Relaxed structures: In5AlAs6

A uniaxial stress strained In5AlAs6 along [100]. Positive strain is tensile. Indices refer to the conventional cell of the ordered crystal (Cm). On the cubic axes of the simpler crystal in which Al and In aren't told apart, [100] is of the type <552>. The atoms and the rest of the lattice relaxed, so that the only stress is the imposed one.

In5AlAs6 (Cm), relaxed in r2SCAN:
{"group": "Cm", "cell": {"a": 22.169, "b": 4.268, "c": 7.39, "beta": 109.46}, "sites": [["Al", "2a", 0.2918, 0.5, 0.1253], ["As", "2a", 0.0009, 0.5, 0.5022], ["As", "2a", 0.1665, 0, 0.4992], ["As", "2a", 0.1734, 0.5, 0.0073], ["As", "2a", 0.329, 0, 0.0103], ["As", "2a", 0.3308, 0.5, 0.4826], ["As", "2a", 0.4995, 0.5, 0.9982], ["In", "2a", 0.1264, 0, 0.123], ["In", "2a", 0.1265, 0.5, 0.6297], ["In", "2a", 0.292, 0, 0.6259], ["In", "2a", 0.4564, 0, 0.1253], ["In", "2a", 0.4567, 0.5, 0.621]]}

In5AlAs6 (Cm), -3% uniaxial strain along [100], relaxed in r2SCAN:
{"group": "Cm", "cell": {"a": 21.506, "b": 4.276, "c": 7.443, "beta": 108.43}, "sites": [["Al", "2a", 0.2922, 0.5, 0.4585], ["As", "2a", 0.0004, 0.5, 0.498], ["As", "2a", 0.1659, 0, 0.8337], ["As", "2a", 0.1725, 0.5, 0.3384], ["As", "2a", 0.3281, 0, 0.645], ["As", "2a", 0.33, 0.5, 0.1768], ["As", "2a", 0.4985, 0.5, 0.9986], ["In", "2a", 0.1269, 0, 0.1321], ["In", "2a", 0.1277, 0.5, 0.6268], ["In", "2a", 0.2932, 0, 0.9592], ["In", "2a", 0.457, 0, 0.7887], ["In", "2a", 0.4577, 0.5, 0.2943]]}

In5AlAs6 (Cm), -3% uniaxial strain along [100], relaxed in PBE:
{"group": "Cm", "cell": {"a": 21.766, "b": 4.331, "c": 7.531, "beta": 108.46}, "sites": [["Al", "2a", 0.2923, 0.5, 0.4587], ["As", "2a", 0.0003, 0.5, 0.498], ["As", "2a", 0.1657, 0, 0.8332], ["As", "2a", 0.1727, 0.5, 0.3384], ["As", "2a", 0.328, 0, 0.6449], ["As", "2a", 0.3299, 0.5, 0.177], ["As", "2a", 0.4985, 0.5, 0.9988], ["In", "2a", 0.1271, 0, 0.1322], ["In", "2a", 0.1276, 0.5, 0.6264], ["In", "2a", 0.293, 0, 0.9593], ["In", "2a", 0.457, 0, 0.7888], ["In", "2a", 0.4577, 0.5, 0.2944]]}

In5AlAs6 (Cm), -1.5% uniaxial strain along [100], relaxed in r2SCAN:
{"group": "Cm", "cell": {"a": 21.838, "b": 4.272, "c": 7.415, "beta": 108.93}, "sites": [["Al", "2a", 0.292, 0.5, 0.4584], ["As", "2a", 0.0007, 0.5, 0.4988], ["As", "2a", 0.1662, 0, 0.8337], ["As", "2a", 0.173, 0.5, 0.3389], ["As", "2a", 0.3285, 0, 0.6464], ["As", "2a", 0.3304, 0.5, 0.1779], ["As", "2a", 0.499, 0.5, 0.9997], ["In", "2a", 0.1267, 0, 0.1309], ["In", "2a", 0.1271, 0.5, 0.625], ["In", "2a", 0.2925, 0, 0.9587], ["In", "2a", 0.4567, 0, 0.7881], ["In", "2a", 0.4572, 0.5, 0.2934]]}

In5AlAs6 (Cm), -1.5% uniaxial strain along [100], relaxed in PBE:
{"group": "Cm", "cell": {"a": 22.102, "b": 4.326, "c": 7.504, "beta": 108.95}, "sites": [["Al", "2a", 0.2921, 0.5, 0.4586], ["As", "2a", 0.0006, 0.5, 0.4987], ["As", "2a", 0.1661, 0, 0.8334], ["As", "2a", 0.1732, 0.5, 0.339], ["As", "2a", 0.3285, 0, 0.6462], ["As", "2a", 0.3304, 0.5, 0.1782], ["As", "2a", 0.4991, 0.5, 0.9998], ["In", "2a", 0.1268, 0, 0.131], ["In", "2a", 0.1271, 0.5, 0.6248], ["In", "2a", 0.2924, 0, 0.9588], ["In", "2a", 0.4567, 0, 0.7881], ["In", "2a", 0.4572, 0.5, 0.2934]]}

In5AlAs6 (Cm), +1.5% uniaxial strain along [100], relaxed in r2SCAN:
{"group": "Cm", "cell": {"a": 22.271, "b": 4.265, "c": 7.366, "beta": 108.35}, "sites": [["Al", "2a", 0.2084, 0, 0.8748], ["As", "2a", 0.0001, 0, 0.0021], ["As", "2a", 0.1688, 0, 0.5177], ["As", "2a", 0.1707, 0.5, 0.9901], ["As", "2a", 0.3262, 0, 0.9926], ["As", "2a", 0.3332, 0.5, 0.5004], ["As", "2a", 0.4988, 0, 0.4983], ["In", "2a", 0.0436, 0, 0.3789], ["In", "2a", 0.0439, 0.5, 0.8747], ["In", "2a", 0.2085, 0.5, 0.3744], ["In", "2a", 0.3738, 0.5, 0.8763], ["In", "2a", 0.3739, 0, 0.3697]]}

In5AlAs6 (Cm), +1.5% uniaxial strain along [100], relaxed in PBE:
{"group": "Cm", "cell": {"a": 22.542, "b": 4.317, "c": 7.457, "beta": 108.36}, "sites": [["Al", "2a", 0.2084, 0, 0.8746], ["As", "2a", 0.0001, 0, 0.0021], ["As", "2a", 0.1689, 0, 0.518], ["As", "2a", 0.1708, 0.5, 0.9899], ["As", "2a", 0.3261, 0, 0.9925], ["As", "2a", 0.3332, 0.5, 0.5005], ["As", "2a", 0.4988, 0, 0.4983], ["In", "2a", 0.0436, 0, 0.379], ["In", "2a", 0.044, 0.5, 0.8747], ["In", "2a", 0.2086, 0.5, 0.3746], ["In", "2a", 0.3737, 0.5, 0.8763], ["In", "2a", 0.3738, 0, 0.3695]]}

In5AlAs6 (Cm), +3% uniaxial strain along [100], relaxed in r2SCAN:
{"group": "Cm", "cell": {"a": 22.368, "b": 4.262, "c": 7.344, "beta": 107.22}, "sites": [["Al", "2a", 0.2086, 0, 0.8747], ["As", "2a", 0.1685, 0, 0.518], ["As", "2a", 0.1704, 0.5, 0.9905], ["As", "2a", 0.3258, 0, 0.9927], ["As", "2a", 0.3329, 0.5, 0.5002], ["As", "2a", 0.4986, 0, 0.4988], ["As", "2a", 0.4997, 0.5, 0.0024], ["In", "2a", 0.044, 0, 0.3788], ["In", "2a", 0.0441, 0.5, 0.8747], ["In", "2a", 0.209, 0.5, 0.3746], ["In", "2a", 0.374, 0.5, 0.8757], ["In", "2a", 0.3743, 0, 0.369]]}

In5AlAs6 (Cm), +3% uniaxial strain along [100], relaxed in PBE:
{"group": "Cm", "cell": {"a": 22.642, "b": 4.315, "c": 7.435, "beta": 107.24}, "sites": [["Al", "2a", 0.2086, 0, 0.8745], ["As", "2a", 0.1685, 0, 0.5182], ["As", "2a", 0.1706, 0.5, 0.9901], ["As", "2a", 0.3258, 0, 0.9926], ["As", "2a", 0.3329, 0.5, 0.5003], ["As", "2a", 0.4986, 0, 0.4988], ["As", "2a", 0.4997, 0.5, 0.0024], ["In", "2a", 0.0439, 0, 0.3789], ["In", "2a", 0.0442, 0.5, 0.8747], ["In", "2a", 0.2089, 0.5, 0.3746], ["In", "2a", 0.3739, 0.5, 0.8758], ["In", "2a", 0.3742, 0, 0.369]]}

In5AlAs6 (Cm), +3% uniaxial strain along [100], other dimensions held, relaxed in r2SCAN:
{"group": "Cm", "cell": {"a": 22.573, "b": 4.268, "c": 7.415, "beta": 108.1}, "sites": [["Al", "2a", 0.2086, 0, 0.8746], ["As", "2a", 0.1685, 0, 0.5176], ["As", "2a", 0.1704, 0.5, 0.9903], ["As", "2a", 0.326, 0, 0.9929], ["As", "2a", 0.333, 0.5, 0.5003], ["As", "2a", 0.4987, 0, 0.4986], ["As", "2a", 0.4998, 0.5, 0.0022], ["In", "2a", 0.0438, 0, 0.3787], ["In", "2a", 0.0441, 0.5, 0.8746], ["In", "2a", 0.2089, 0.5, 0.3748], ["In", "2a", 0.3739, 0.5, 0.8759], ["In", "2a", 0.3743, 0, 0.3696]]}

In5AlAs6 (Cm), +3% uniaxial strain along [100], other dimensions held, relaxed in PBE:
{"group": "Cm", "cell": {"a": 22.846, "b": 4.32, "c": 7.506, "beta": 108.1}, "sites": [["Al", "2a", 0.2086, 0, 0.8744], ["As", "2a", 0.1686, 0, 0.518], ["As", "2a", 0.1706, 0.5, 0.9901], ["As", "2a", 0.3259, 0, 0.9928], ["As", "2a", 0.333, 0.5, 0.5004], ["As", "2a", 0.4987, 0, 0.4986], ["As", "2a", 0.4998, 0.5, 0.0022], ["In", "2a", 0.0438, 0, 0.3787], ["In", "2a", 0.0441, 0.5, 0.8746], ["In", "2a", 0.2089, 0.5, 0.3749], ["In", "2a", 0.3738, 0.5, 0.8758], ["In", "2a", 0.3742, 0, 0.3695]]}
